Relaxed structures: LaPdSn

A uniaxial stress strained LaPdSn along [11-20]. Positive strain is tensile. The atoms and the rest of the lattice relaxed, so that the only stress is the imposed one.

LaPdSn (P-62m), relaxed in HSE06:
{"group": "P-62m", "cell": {"a": 7.694, "c": 4.195}, "sites": [["La", "3f", 0, 0.5853, 0], ["Pd", "1a", 0, 0, 0], ["Pd", "2d", "1/3", "2/3", 0.5], ["Sn", "3g", 0, 0.2463, 0.5]]}

LaPdSn (P-62m), +1.5% uniaxial strain along [11-20], relaxed in r2SCAN:
{"group": "Amm2", "cell": {"a": 4.191, "b": 13.295, "c": 7.816}, "sites": [["La", "2a", 0, 0, 0.4142], ["La", "4d", 0, 0.2075, 0.7932], ["Pd", "2a", 0, 0, 0.9998], ["Pd", "4e", 0.5, 0.1669, 0.5002], ["Sn", "2b", 0.5, 0, 0.753], ["Sn", "4e", 0.5, 0.123, 0.1231]]}

LaPdSn (P-62m), +1.5% uniaxial strain along [11-20], relaxed in PBEsol:
{"group": "Amm2", "cell": {"a": 4.153, "b": 13.115, "c": 7.708}, "sites": [["La", "2a", 0, 0, 0.4148], ["La", "4d", 0, 0.2078, 0.7929], ["Pd", "2a", 0, 0, 0.9999], ["Pd", "4e", 0.5, 0.1668, 0.4999], ["Sn", "2b", 0.5, 0, 0.7519], ["Sn", "4e", 0.5, 0.1237, 0.1239]]}

LaPdSn (P-62m), +3% uniaxial strain along [11-20], relaxed in r2SCAN:
{"group": "Amm2", "cell": {"a": 4.169, "b": 13.253, "c": 7.932}, "sites": [["La", "2a", 0, 0, 0.4133], ["La", "4d", 0, 0.2076, 0.7939], ["Pd", "2a", 0, 0, 0.9993], ["Pd", "4e", 0.5, 0.1671, 0.5007], ["Sn", "2b", 0.5, 0, 0.7523], ["Sn", "4e", 0.5, 0.1227, 0.1229]]}

LaPdSn (P-62m), +3% uniaxial strain along [11-20], relaxed in PBEsol:
{"group": "Amm2", "cell": {"a": 4.129, "b": 13.078, "c": 7.822}, "sites": [["La", "2a", 0, 0, 0.4139], ["La", "4d", 0, 0.2078, 0.7937], ["Pd", "2a", 0, 0, 0.9993], ["Pd", "4e", 0.5, 0.1669, 0.5001], ["Sn", "2b", 0.5, 0, 0.7513], ["Sn", "4e", 0.5, 0.1235, 0.1239]]}

LaPdSn (P-62m), +4.5% uniaxial strain along [11-20], relaxed in r2SCAN:
{"group": "Amm2", "cell": {"a": 4.147, "b": 13.212, "c": 8.047}, "sites": [["La", "2a", 0, 0, 0.4122], ["La", "4d", 0, 0.2076, 0.7947], ["Pd", "2a", 0, 0, 0.9984], ["Pd", "4e", 0.5, 0.1674, 0.5016], ["Sn", "2b", 0.5, 0, 0.7516], ["Sn", "4e", 0.5, 0.1225, 0.1226]]}

LaPdSn (P-62m), +4.5% uniaxial strain along [11-20], relaxed in PBEsol:
{"group": "Amm2", "cell": {"a": 4.106, "b": 13.043, "c": 7.936}, "sites": [["La", "2a", 0, 0, 0.4129], ["La", "4d", 0, 0.2078, 0.7946], ["Pd", "2a", 0, 0, 0.9986], ["Pd", "4e", 0.5, 0.1671, 0.5006], ["Sn", "2b", 0.5, 0, 0.7506], ["Sn", "4e", 0.5, 0.1233, 0.1238]]}

LaPdSn (P-62m), +4.5% uniaxial strain along [11-20], relaxed in HSE06:
{"group": "Amm2", "cell": {"a": 4.129, "b": 13.21, "c": 8.04}, "sites": [["La", "2a", 0, 0, 0.4114], ["La", "4d", 0, 0.2074, 0.7948], ["Pd", "2a", 0, 0, 0.9988], ["Pd", "4e", 0.5, 0.1673, 0.5014], ["Sn", "2b", 0.5, 0, 0.7518], ["Sn", "4e", 0.5, 0.1225, 0.1228]]}

LaPdSn (P-62m), +4.5% uniaxial strain along [11-20], other dimensions held, relaxed in r2SCAN:
{"group": "Amm2", "cell": {"a": 4.214, "b": 13.338, "c": 8.047}, "sites": [["La", "2a", 0, 0, 0.4125], ["La", "4d", 0, 0.2074, 0.7944], ["Pd", "2a", 0, 0, 0.9992], ["Pd", "4e", 0.5, 0.1672, 0.5012], ["Sn", "2b", 0.5, 0, 0.7523], ["Sn", "4e", 0.5, 0.1225, 0.1224]]}

LaPdSn (P-62m), +4.5% uniaxial strain along [11-20], other dimensions held, relaxed in PBEsol:
{"group": "Amm2", "cell": {"a": 4.177, "b": 13.153, "c": 7.936}, "sites": [["La", "2a", 0, 0, 0.4134], ["La", "4d", 0, 0.2077, 0.7942], ["Pd", "2a", 0, 0, 0.9994], ["Pd", "4e", 0.5, 0.167, 0.5003], ["Sn", "2b", 0.5, 0, 0.7513], ["Sn", "4e", 0.5, 0.1232, 0.1235]]}
